Relaxed structures: CdZn6Te7

One point defect at a time was put into CdZn6Te7: Zn vacancy (site 1 of 6); Zn vacancy (site 5 of 6); Te vacancy (site 3 of 7). The perfect cell has 42 atoms. Its lattice was held, and the atoms relaxed.

CdZn6Te7 (R3m), relaxed in PBEsol:
{"group": "R3m", "cell": {"a": 4.327, "c": 74.475}, "sites": [["Cd", "3a", 0, 0, 0.3579], ["Te", "3a", 0, 0, 0.1088], ["Te", "3a", 0, 0, 0.2491], ["Te", "3a", 0, 0, 0.3954], ["Te", "3a", 0, 0, 0.5357], ["Te", "3a", 0, 0, 0.6758], ["Te", "3a", 0, 0, 0.8222], ["Te", "3a", 0, 0, 0.9626], ["Zn", "3a", 0, 0, 0.0735], ["Zn", "3a", 0, 0, 0.2138], ["Zn", "3a", 0, 0, 0.5004], ["Zn", "3a", 0, 0, 0.6406], ["Zn", "3a", 0, 0, 0.787], ["Zn", "3a", 0, 0, 0.9273]]}

A neutral Zn vacancy (site 1 of 6) in CdZn6Te7 (R3m), 42-atom cell, relaxed in PBEsol:
41
Lattice="-6.4902 3.7471 0 6.4902 3.7471 0 2.1634 -1.249 -24.825" pbc="T T T"
Te -0.001 0.001 -24.531
Te -2.164 3.747 -24.159
Te 2.163 3.748 -24.159
Cd -2.037 1.176 -23.094
Cd 2.035 1.176 -23.094
Cd 0 5.144 -23.094
Te -2.159 1.247 -20.269
Te 2.155 1.247 -20.27
Te -0.002 5.005 -20.27
Zn -4.329 2.499 -19.404
Zn -0.002 2.5 -19.404
Zn 4.324 2.499 -19.404
Te -4.326 2.498 -16.751
Te -0.001 2.503 -16.75
Te 4.322 2.497 -16.75
Zn -0.002 0.001 -15.885
Zn -2.165 3.747 -15.874
Zn 2.163 3.749 -15.874
Te -0.001 0.001 -13.237
Te -2.164 3.746 -13.23
Te 2.164 3.748 -13.23
Zn 2.162 1.248 -12.355
Zn 0 4.997 -12.355
Zn -2.162 1.248 -12.349
Te -2.162 1.248 -9.709
Te 2.164 1.248 -9.718
Te 0.001 4.996 -9.718
Zn -4.328 2.499 -8.829
Zn 0.005 2.5 -8.828
Zn 4.328 2.493 -8.828
Te -4.322 2.495 -6.203
Te 0 2.496 -6.202
Te 4.329 2.5 -6.202
Zn 0.008 -0.005 -5.289
Zn 2.159 3.743 -5.288
Zn -2.162 3.753 -5.288
Te -0.109 0.063 -2.689
Te -2.162 3.621 -2.689
Te 2.274 3.809 -2.689
Zn 2.164 1.247 -2.022
Zn 0.002 4.996 -2.022

A neutral Zn vacancy (site 1 of 6) in CdZn6Te7 (R3m), 42-atom cell, relaxed in r2SCAN:
41
Lattice="-6.5429 3.7775 0 6.5429 3.7775 0 2.181 -1.2592 -25.0401" pbc="T T T"
Te 0 0 -24.645
Te -2.181 3.777 -24.37
Te 2.181 3.778 -24.37
Cd -2.074 1.197 -23.261
Cd 2.074 1.197 -23.262
Cd 0 5.161 -23.262
Te -2.18 1.259 -20.414
Te 2.176 1.259 -20.414
Te -0.002 5.041 -20.414
Zn -4.366 2.521 -19.546
Zn -0.002 2.518 -19.546
Zn 4.362 2.521 -19.546
Te -4.362 2.519 -16.879
Te -0.002 2.522 -16.878
Te 4.358 2.518 -16.878
Zn -0.002 0.001 -16.01
Zn -2.183 3.778 -16.004
Zn 2.18 3.779 -16.004
Te -0.001 0 -13.348
Te -2.182 3.777 -13.344
Te 2.181 3.778 -13.344
Zn -2.18 1.259 -12.466
Zn 2.18 1.259 -12.467
Zn 0 5.037 -12.467
Te -2.18 1.258 -9.811
Te 2.182 1.259 -9.815
Te 0.001 5.037 -9.815
Zn -4.362 2.519 -8.927
Zn 0.003 2.519 -8.927
Zn 4.363 2.516 -8.927
Te -4.353 2.513 -6.287
Te -0.005 2.513 -6.286
Te 4.364 2.525 -6.286
Zn 0.014 -0.008 -5.366
Zn -2.179 3.789 -5.365
Zn 2.171 3.77 -5.365
Te -0.07 0.04 -2.756
Te -2.179 3.694 -2.756
Te 2.254 3.817 -2.756
Zn 2.183 1.257 -2.039
Zn 0.003 5.036 -2.039

A neutral Zn vacancy (site 5 of 6) in CdZn6Te7 (R3m), 42-atom cell, relaxed in PBEsol:
41
Lattice="-6.4902 3.7471 0 6.4902 3.7471 0 2.1634 -1.249 -24.825" pbc="T T T"
Te 0.002 -0.001 -24.11
Te -2.161 3.746 -24.099
Te 2.165 3.746 -24.11
Cd 2.161 1.25 -22.913
Cd 0.006 4.997 -22.912
Cd 4.329 4.99 -22.912
Te 2.167 1.247 -20.128
Te -2.162 1.251 -20.128
Te -0.001 4.994 -20.128
Zn 0.006 2.494 -19.206
Zn 4.328 2.503 -19.205
Zn 2.16 6.242 -19.205
Te 4.328 2.361 -16.608
Te -4.207 2.566 -16.608
Te -0.12 2.567 -16.609
Zn 0.002 0 -15.975
Zn 2.164 3.745 -15.975
Te -2.165 3.748 -13.457
Te -0.002 0.001 -13.28
Te 2.162 3.748 -13.28
Zn 2.216 1.219 -12.498
Zn -2.165 1.313 -12.498
Zn -0.056 4.966 -12.498
Te 2.169 1.246 -9.825
Te -2.166 1.259 -9.826
Te -0.01 4.993 -9.826
Zn 0.001 2.497 -8.969
Zn 4.325 2.503 -8.968
Zn 2.158 6.244 -8.968
Te 0.002 2.497 -6.311
Te 4.326 2.502 -6.311
Te 2.16 6.243 -6.311
Zn 0 0.001 -5.433
Zn -2.164 3.748 -5.445
Zn 2.163 3.746 -5.433
Te 0.001 0.001 -2.787
Te -2.164 3.748 -2.796
Te 2.163 3.746 -2.787
Zn 2.166 1.248 -1.907
Zn -2.163 1.251 -1.915
Zn -0.002 4.995 -1.915

A neutral Zn vacancy (site 5 of 6) in CdZn6Te7 (R3m), 42-atom cell, relaxed in r2SCAN:
41
Lattice="-6.5429 3.7775 0 6.5429 3.7775 0 2.181 -1.2592 -25.0401" pbc="T T T"
Te 0.002 -0.001 -24.335
Te -2.179 3.776 -24.328
Te 2.183 3.776 -24.335
Cd 2.18 1.26 -23.13
Cd 0.005 5.037 -23.13
Cd 4.364 5.032 -23.13
Te -2.18 1.264 -20.321
Te 2.187 1.256 -20.321
Te -0.003 5.034 -20.321
Zn 0.009 2.513 -19.392
Zn 4.363 2.526 -19.391
Zn 2.175 6.291 -19.391
Te 4.363 2.425 -16.781
Te -4.28 2.564 -16.781
Te -0.082 2.566 -16.782
Zn 0.002 0.001 -16.094
Zn 2.181 3.776 -16.094
Te -2.183 3.779 -13.489
Te -0.002 0.001 -13.383
Te 2.179 3.779 -13.383
Zn 2.223 1.235 -12.583
Zn -2.183 1.311 -12.583
Zn -0.046 5.012 -12.583
Te -2.183 1.265 -9.889
Te 2.184 1.258 -9.889
Te -0.006 5.035 -9.889
Zn -4.364 2.519 -9.032
Zn -0.002 2.519 -9.032
Zn 4.361 2.52 -9.032
Te 0.001 2.518 -6.357
Te 4.362 2.521 -6.357
Te 2.179 6.295 -6.357
Zn 0 0.001 -5.48
Zn -2.181 3.778 -5.485
Zn 2.181 3.777 -5.48
Te 0.001 0 -2.818
Te -2.181 3.778 -2.821
Te 2.181 3.776 -2.818
Zn -2.18 1.259 -1.941
Zn 2.182 1.258 -1.936
Zn 0 5.036 -1.941

A neutral Te vacancy (site 3 of 7) in CdZn6Te7 (R3m), 42-atom cell, relaxed in PBEsol:
41
Lattice="-6.4902 3.7471 0 6.4902 3.7471 0 2.1634 -1.249 -24.825" pbc="T T T"
Te -0.037 0.021 -24.21
Te -2.176 3.748 -24.181
Te 2.156 3.757 -24.181
Cd 2.143 1.248 -23.012
Cd -2.172 1.254 -22.964
Cd -0.009 5.014 -23.012
Te 2.229 1.204 -20.187
Te 0.072 4.961 -20.187
Te -2.088 1.205 -20.146
Zn 4.397 2.437 -19.27
Zn -4.254 2.456 -19.274
Zn 0.088 2.468 -19.27
Te -4.216 2.434 -16.62
Te 4.444 2.382 -16.612
Te 0.159 2.455 -16.612
Zn 0.09 -0.052 -15.779
Zn -2.031 3.608 -15.683
Zn 2.35 3.703 -15.683
Te 0.151 -0.087 -13.14
Te -1.967 3.523 -13.016
Te 2.456 3.689 -13.016
Zn 2.343 1.12 -12.328
Zn 0.201 4.905 -12.328
Zn -1.844 1.065 -11.754
Te 2.118 1.439 -9.744
Te -0.187 4.941 -9.744
Zn -0.503 1.874 -9.29
Zn 4.616 3.246 -9.29
Zn -4.942 2.853 -8.77
Te -0.195 2.507 -6.575
Te 4.222 2.663 -6.575
Te -4.474 2.583 -6.259
Zn 2.006 3.743 -5.627
Zn -2.238 3.886 -5.627
Zn -0.203 0.117 -5.452
Te -2.24 3.824 -2.946
Te 2.058 3.775 -2.946
Te -0.099 0.057 -2.834
Zn -2.281 1.317 -2.041
Zn 2.096 1.3 -2.002
Zn -0.078 5.03 -2.002
